Relaxed structures: Ni3TeO6

In Ni3TeO6, one Te atom in 4 was replaced by V, Nb or Ta. All runs used one cell of 40 atoms, in which the atoms and the lattice relaxed.

V substituting for Te in Ni3TeO6 (R3), 1 in 4, spin-polarized, relaxed in PBEsol (VASP):
{"group": "R3", "cell": {"a": 10.025, "c": 13.698}, "sites": [["Ni", "3a", 0, 0, 0.0155], ["Ni", "3a", 0, 0, 0.2158], ["Ni", "3a", 0, 0, 0.5218], ["Ni", "9b", 0.0004, 0.5011, 0.2157], ["Ni", "9b", 0.0025, 0.4994, 0.5113], ["Ni", "9b", 0.172, 0.825, 0.3471], ["O", "9b", 0.0023, 0.1559, 0.1115], ["O", "9b", 0.0052, 0.8561, 0.6124], ["O", "9b", 0.0135, 0.1792, 0.4463], ["O", "9b", 0.0141, 0.6793, 0.4439], ["O", "9b", 0.0151, 0.3354, 0.9476], ["O", "9b", 0.0163, 0.8351, 0.9476], ["O", "9b", 0.1615, 0.678, 0.9469], ["O", "9b", 0.1646, 0.009, 0.7768], ["Te", "9b", 0.168, 0.8314, 0.0443], ["V", "3a", 0, 0, 0.7188]]}

Nb substituting for Te in Ni3TeO6 (R3), 1 in 4, spin-polarized, relaxed in PBEsol (VASP):
{"group": "R3", "cell": {"a": 10.074, "c": 13.769}, "sites": [["Nb", "3a", 0, 0, 0.7163], ["Ni", "3a", 0, 0, 0.0154], ["Ni", "3a", 0, 0, 0.2163], ["Ni", "3a", 0, 0, 0.5191], ["Ni", "9b", 0.1665, 0.3348, 0.8461], ["Ni", "9b", 0.1672, 0.8324, 0.5475], ["Ni", "9b", 0.1697, 0.8268, 0.3469], ["O", "9b", 0.003, 0.1553, 0.1116], ["O", "9b", 0.0055, 0.8521, 0.6107], ["O", "9b", 0.0128, 0.1784, 0.4456], ["O", "9b", 0.0132, 0.6784, 0.4434], ["O", "9b", 0.0158, 0.3359, 0.9481], ["O", "9b", 0.0171, 0.8355, 0.9475], ["O", "9b", 0.1628, 0.6789, 0.9473], ["O", "9b", 0.1697, 0.4919, 0.4474], ["Te", "9b", 0.1677, 0.8322, 0.0443]]}

Ta substituting for Te in Ni3TeO6 (R3), 1 in 4, spin-polarized, relaxed in PBEsol (VASP):
{"group": "R3", "cell": {"a": 10.08, "c": 13.786}, "sites": [["Ni", "3a", 0, 0, 0.016], ["Ni", "3a", 0, 0, 0.2166], ["Ni", "3a", 0, 0, 0.5156], ["Ni", "9b", 0.1654, 0.3339, 0.8451], ["Ni", "9b", 0.1658, 0.8316, 0.5482], ["Ni", "9b", 0.1684, 0.8286, 0.3492], ["O", "9b", 0.0001, 0.655, 0.1104], ["O", "9b", 0.0022, 0.1546, 0.1113], ["O", "9b", 0.0028, 0.8487, 0.613], ["O", "9b", 0.0144, 0.1813, 0.444], ["O", "9b", 0.0148, 0.336, 0.9481], ["O", "9b", 0.0175, 0.8366, 0.9475], ["O", "9b", 0.163, 0.6792, 0.9475], ["O", "9b", 0.1708, 0.4912, 0.4476], ["Ta", "3a", 0, 0, 0.7126], ["Te", "9b", 0.1667, 0.3346, 0.0434]]}
